Computed properties of Cd2NiO3 (P-3m1)

This crystal was modelled from Mg2NiO3 (P-3m1) by replacing Mg by Cd.

Structure relaxed by PBEsol in the program VASP. Also run on that structure: r2SCAN (Quantum ESPRESSO) and LDA (Quantum ESPRESSO). Relaxed separately: the machine-learned potential SevenNet-l3i5.

Computing times, on virtual CPUs of a shared Intel Xeon server
Method | k-points | One run
PBEsol (VASP) | 14×14×5 | not given
LDA (Quantum ESPRESSO) | 14×14×5 | 3 min on 4 CPUs
r2SCAN (Quantum ESPRESSO) | 14×14×5 | 7.3 min on 16 CPUs
HSE03 (VASP) | 8×8×3 | not given
HSE06 (VASP) | 8×8×3 | not given
SevenNet-l3i5 | n/a | under 1 s on 1 CPU
PBEsol+DMFT (w2dynamics) | 18×18×6 | not given
One run is the wall time to compute the 6-atom cell from scratch, at fixed geometry with those k-points, plus any analysis of its bands, orbitals and charges, which differs between methods. DMFT's k-points and times are for primitive cells, which can have fewer atoms, and one run covers its bands and all the iterations of its loop.

PBEsol often misses the gap of magnetic compounds like this one. The density of states is a broadened average over interpolated bands, and can be 20% or more from the value at the Fermi level itself. Bulk Cd2NiO3 was computed with parallel spins. At its relaxed geometry under PBEsol, the lower of two antiparallel starts ends within 15 meV per magnetic atom, so the true order is left open.

Formation energy (eV/atom): PBEsol gives −0.870
Spin moment per atom (μB): PBEsol gives 0.33, r2SCAN gives 0.33, LDA gives 0.33
Volume per atom (Å³): PBEsol gives 11.53, SevenNet-l3i5 gives 12.14
Bulk modulus (GPa): SevenNet-l3i5 gives 161
Density of states at E_F (states/eV per atom): PBEsol gives 0.16, r2SCAN gives 0.07, LDA gives 0.24

It has no band gap in PBEsol, and the states at the Fermi level are mainly Ni d and O p. Dynamical mean-field theory (PBEsol+DMFT in w2dynamics; U = 8.9 eV and J = 0.93 eV on Ni d; a static U of 8 eV on O p) describes the paramagnet at 600 K. Such results depend on U and J, and a gap is typically 0.6 eV off. The paramagnet is an insulator, whose gap is set by a wide band with few states. It has a gap of about 1.5 eV and unscreened d moments of up to 1.9 μB.

At 0 K, SevenNet-l3i5 finds no imaginary vibration in a supercell of 24 atoms.

The crystal is trigonal, P-3m1 (No. 164), with a = 3.196 Å, c = 7.822 Å. Its sites are O 1b (0, 0, 1/2), 2d (2/3, 1/3, 0.134); Cd 2d (1/3, 2/3, 0.319); Ni 1a (0, 0, 0).